Crystal record: InAl5P2Bi3As (P1)

This crystal was derived from InAl5P2Sb4 (Cm; itself made from AlSb by substitution) by replacing Sb by Bi, then replacing 25% of the Bi by As in an ordered pattern.

VASP relaxed the cell in PBEsol, with PBE PAW potentials (Al, P, As, In_d, Bi_d), a 450 eV cutoff, Gaussian smearing of 0.02 eV. That geometry also served for the hybrid HSE06 (VASP).

Computing times, on virtual CPUs of a shared Intel Xeon server
Method | k-points | One run
PBEsol (VASP) | 3×2×3 | 6.5 min on 2 CPUs
LMBJ (VASP) | 3×2×3 | 7.3 min on 4 CPUs
r2SCAN (VASP) | 3×2×3 | 6.1 min on 4 CPUs
HSE06 (VASP) | 2×1×2 | 5.4 min on 6 CPUs
One run is the wall time to compute the 24-atom cell from scratch, at fixed geometry with those k-points, plus any analysis of its bands, orbitals and charges, which differs between methods.

Spin-orbit coupling is left out of the properties listed below, though the crystal holds Bi. The formation energy's elemental references include orthorhombic P.

The crystal is triclinic (P1). Its primitive cell in POSCAR format:
InAl5P2Bi3As
1.0
0.0045 -8.4627 0.0047
9.2362 2.1108 -0.0126
-1.957 4.2278 8.2721
Al P In As Bi
10 4 2 2 6
Direct
0.9769 0.0133 0.9787
0.5066 0.0099 0.9756
0.2381 0.2925 0.831
0.7336 0.3127 0.8097
0.9945 0.3318 0.3243
0.5079 0.3421 0.3473
0.2545 0.9841 0.5174
0.7549 0.9863 0.5155
0.2728 0.6917 0.1981
0.7667 0.7052 0.1802
0.4363 0.1586 0.7808
0.924 0.1587 0.7806
0.4488 0.8437 0.4717
0.9395 0.8435 0.4603
0.5177 0.6754 0.6753
0.9769 0.6612 0.6492
0.6987 0.8521 0.9665
0.6783 0.483 0.6248
0.1921 0.8496 0.962
0.1885 0.4788 0.6298
0.1871 0.1544 0.2925
0.6814 0.1548 0.2916
0.9313 0.5094 0.1129
0.4431 0.5071 0.1241

Its PBEsol energy of mixing from InAl5P2Bi4 and InAl5P2As4 in the Cm structure is +8 meV/atom.

Method | Band gap (eV) | Formation energy (eV/atom) | Volume per atom (Å³)
PBEsol | 0.00 | −0.103 | 26.94
HSE06 | 0.51 | n/a | n/a

It has no band gap in PBEsol.